Relaxed structures: Cd4ZnS5

Biaxial strain was applied to Cd4ZnS5 in the (0001) plane. Positive strain is tensile. Indices refer to the conventional cell of the ordered crystal (R3m). The atoms and the rest of the lattice relaxed, so that the only stress is the imposed one.

Cd4ZnS5 (R3m), relaxed in PBEsol (VASP):
{"group": "R3m", "cell": {"a": 4.049, "c": 49.975}, "sites": [["Cd", "3a", 0, 0, 0.4018], ["Cd", "3a", 0, 0, 0.598], ["Cd", "3a", 0, 0, 0.8037], ["Cd", "3a", 0, 0, 0.9999], ["S", "3a", 0, 0, 0.155], ["S", "3a", 0, 0, 0.3515], ["S", "3a", 0, 0, 0.5475], ["S", "3a", 0, 0, 0.7534], ["S", "3a", 0, 0, 0.9496], ["Zn", "3a", 0, 0, 0.2014]]}

Cd4ZnS5 (R3m), +0.8% biaxial strain in the (0001) plane, relaxed in r2SCAN (VASP):
{"group": "R3m", "cell": {"a": 4.114, "c": 50.067}, "sites": [["Cd", "3a", 0, 0, 0.0002], ["Cd", "3a", 0, 0, 0.402], ["Cd", "3a", 0, 0, 0.5982], ["Cd", "3a", 0, 0, 0.8039], ["S", "3a", 0, 0, 0.1548], ["S", "3a", 0, 0, 0.3513], ["S", "3a", 0, 0, 0.5473], ["S", "3a", 0, 0, 0.7532], ["S", "3a", 0, 0, 0.9494], ["Zn", "3a", 0, 0, 0.2013]]}

Cd4ZnS5 (R3m), +0.8% biaxial strain in the (0001) plane, relaxed in PBEsol (VASP):
{"group": "R3m", "cell": {"a": 4.082, "c": 49.638}, "sites": [["Cd", "3a", 0, 0, 0.0002], ["Cd", "3a", 0, 0, 0.402], ["Cd", "3a", 0, 0, 0.5983], ["Cd", "3a", 0, 0, 0.8039], ["S", "3a", 0, 0, 0.1547], ["S", "3a", 0, 0, 0.3513], ["S", "3a", 0, 0, 0.5474], ["S", "3a", 0, 0, 0.7531], ["S", "3a", 0, 0, 0.9495], ["Zn", "3a", 0, 0, 0.2014]]}

Cd4ZnS5 (R3m), +1.6% biaxial strain in the (0001) plane, relaxed in r2SCAN (VASP):
{"group": "R3m", "cell": {"a": 4.147, "c": 49.734}, "sites": [["Cd", "3a", 0, 0, 0.1959], ["Cd", "3a", 0, 0, 0.4015], ["Cd", "3a", 0, 0, 0.5978], ["Cd", "3a", 0, 0, 0.9996], ["S", "3a", 0, 0, 0.0507], ["S", "3a", 0, 0, 0.247], ["S", "3a", 0, 0, 0.4528], ["S", "3a", 0, 0, 0.6489], ["S", "3a", 0, 0, 0.8454], ["Zn", "3a", 0, 0, 0.7986]]}

Cd4ZnS5 (R3m), +1.6% biaxial strain in the (0001) plane, relaxed in PBEsol (VASP):
{"group": "R3m", "cell": {"a": 4.114, "c": 49.303}, "sites": [["Cd", "3a", 0, 0, 0.0005], ["Cd", "3a", 0, 0, 0.4022], ["Cd", "3a", 0, 0, 0.5986], ["Cd", "3a", 0, 0, 0.8041], ["S", "3a", 0, 0, 0.1545], ["S", "3a", 0, 0, 0.3511], ["S", "3a", 0, 0, 0.5472], ["S", "3a", 0, 0, 0.7529], ["S", "3a", 0, 0, 0.9493], ["Zn", "3a", 0, 0, 0.2015]]}

Cd4ZnS5 (R3m), +2.4% biaxial strain in the (0001) plane, relaxed in r2SCAN (VASP):
{"group": "R3m", "cell": {"a": 4.179, "c": 49.406}, "sites": [["Cd", "3a", 0, 0, 0.0007], ["Cd", "3a", 0, 0, 0.4025], ["Cd", "3a", 0, 0, 0.5988], ["Cd", "3a", 0, 0, 0.8043], ["S", "3a", 0, 0, 0.1543], ["S", "3a", 0, 0, 0.3509], ["S", "3a", 0, 0, 0.5471], ["S", "3a", 0, 0, 0.7527], ["S", "3a", 0, 0, 0.9491], ["Zn", "3a", 0, 0, 0.2014]]}

Cd4ZnS5 (R3m), +2.4% biaxial strain in the (0001) plane, relaxed in PBEsol (VASP):
{"group": "R3m", "cell": {"a": 4.146, "c": 48.976}, "sites": [["Cd", "3a", 0, 0, 0.0007], ["Cd", "3a", 0, 0, 0.4025], ["Cd", "3a", 0, 0, 0.5988], ["Cd", "3a", 0, 0, 0.8043], ["S", "3a", 0, 0, 0.1542], ["S", "3a", 0, 0, 0.3509], ["S", "3a", 0, 0, 0.5471], ["S", "3a", 0, 0, 0.7527], ["S", "3a", 0, 0, 0.9491], ["Zn", "3a", 0, 0, 0.2016]]}

Cd4ZnS5 (R3m), +2.4% biaxial strain in the (0001) plane, other dimensions held, relaxed in r2SCAN (VASP):
{"group": "R3m", "cell": {"a": 4.179, "c": 50.412}, "sites": [["Cd", "3a", 0, 0, 0.0004], ["Cd", "3a", 0, 0, 0.4022], ["Cd", "3a", 0, 0, 0.5985], ["Cd", "3a", 0, 0, 0.804], ["S", "3a", 0, 0, 0.1546], ["S", "3a", 0, 0, 0.3512], ["S", "3a", 0, 0, 0.5474], ["S", "3a", 0, 0, 0.753], ["S", "3a", 0, 0, 0.9494], ["Zn", "3a", 0, 0, 0.2011]]}

Cd4ZnS5 (R3m), +2.4% biaxial strain in the (0001) plane, other dimensions held, relaxed in PBEsol (VASP):
{"group": "R3m", "cell": {"a": 4.146, "c": 49.975}, "sites": [["Cd", "3a", 0, 0, 0.0004], ["Cd", "3a", 0, 0, 0.4021], ["Cd", "3a", 0, 0, 0.5986], ["Cd", "3a", 0, 0, 0.8039], ["S", "3a", 0, 0, 0.1545], ["S", "3a", 0, 0, 0.3512], ["S", "3a", 0, 0, 0.5474], ["S", "3a", 0, 0, 0.753], ["S", "3a", 0, 0, 0.9494], ["Zn", "3a", 0, 0, 0.2013]]}
